Relaxed structures: Zr6CN3

In Zr6CN3, one N atom in 12 (site 3 of 3) was replaced by O or Cl. All runs used one cell of 40 atoms, in which the atoms and the lattice relaxed.

O substituting for N (site 3 of 3) in Zr6CN3 (R3), 1 in 12, relaxed in PBE:
{"group": "R3", "cell": {"a": 11.362, "c": 15.828}, "sites": [["C", "3a", 0, 0, 0.6619], ["C", "9b", 0.1661, 0.832, 0.9936], ["N", "3a", 0, 0, 0.1612], ["N", "3a", 0, 0, 0.3393], ["N", "9b", 0.0002, 0.5004, 0.3392], ["N", "9b", 0.0003, 0.4999, 0.8386], ["N", "9b", 0.1667, 0.334, 0.4949], ["O", "3a", 0, 0, 0.8395], ["Zr", "9b", 0.0008, 0.1653, 0.7482], ["Zr", "9b", 0.0012, 0.3393, 0.2499], ["Zr", "9b", 0.0024, 0.8397, 0.2503], ["Zr", "9b", 0.0029, 0.6696, 0.0836], ["Zr", "9b", 0.0038, 0.8313, 0.5834], ["Zr", "9b", 0.0044, 0.1704, 0.0828], ["Zr", "9b", 0.1668, 0.496, 0.083], ["Zr", "9b", 0.167, 0.6724, 0.5852]]}

Cl substituting for N (site 3 of 3) in Zr6CN3 (R3), 1 in 12, relaxed in PBE:
{"group": "R3", "cell": {"a": 11.437, "c": 15.948}, "sites": [["C", "3a", 0, 0, 0.6606], ["C", "9b", 0.1676, 0.8305, 0.995], ["Cl", "3a", 0, 0, 0.8399], ["N", "3a", 0, 0, 0.1618], ["N", "3a", 0, 0, 0.3394], ["N", "9b", 0.0001, 0.4978, 0.8389], ["N", "9b", 0.0006, 0.5008, 0.3393], ["N", "9b", 0.0008, 0.5003, 0.1608], ["Zr", "9b", 0.0002, 0.663, 0.7524], ["Zr", "9b", 0.0024, 0.8325, 0.5824], ["Zr", "9b", 0.005, 0.8417, 0.251], ["Zr", "9b", 0.0052, 0.1706, 0.0833], ["Zr", "9b", 0.006, 0.3339, 0.5818], ["Zr", "9b", 0.1547, 0.6726, 0.5895], ["Zr", "9b", 0.1625, 0.4927, 0.4085], ["Zr", "9b", 0.1682, 0.4964, 0.0831]]}
